Relaxed structures: Cd

In pure Cd, a fraction x of the Cd atoms was replaced by Mg. Every composition used one cell of 6 atoms, and the atoms and the lattice relaxed.

Cd (P63/mmc), relaxed in PBEsol (VASP):
{"group": "P6_3/mmc", "cell": {"a": 2.959, "c": 5.541}, "sites": [["Cd", "2d", "1/3", "2/3", 0.75]]}

MgCd5 (P-62m), relaxed in PBEsol (VASP):
{"group": "P-62m", "cell": {"a": 5.204, "c": 5.282}, "sites": [["Cd", "2c", "1/3", "2/3", 0], ["Cd", "3g", 0, 0.3342, 0.5], ["Mg", "1a", 0, 0, 0]]}

MgCd (Amm2), relaxed in PBEsol (VASP):
{"group": "Amm2", "cell": {"a": 5.084, "b": 9.206, "c": 5.276}, "sites": [["Cd", "2a", 0, 0, 0.6575], ["Cd", "4e", 0.5, 0.1668, 0.8412], ["Mg", "2b", 0.5, 0, 0.3475], ["Mg", "4d", 0, 0.1697, 0.1563]]}

MgCd (Amm2), relaxed in r2SCAN (VASP):
{"group": "Amm2", "cell": {"a": 5.101, "b": 9.258, "c": 5.311}, "sites": [["Cd", "2a", 0, 0, 0.6571], ["Cd", "4e", 0.5, 0.1671, 0.8414], ["Mg", "2b", 0.5, 0, 0.3462], ["Mg", "4d", 0, 0.1696, 0.157]]}
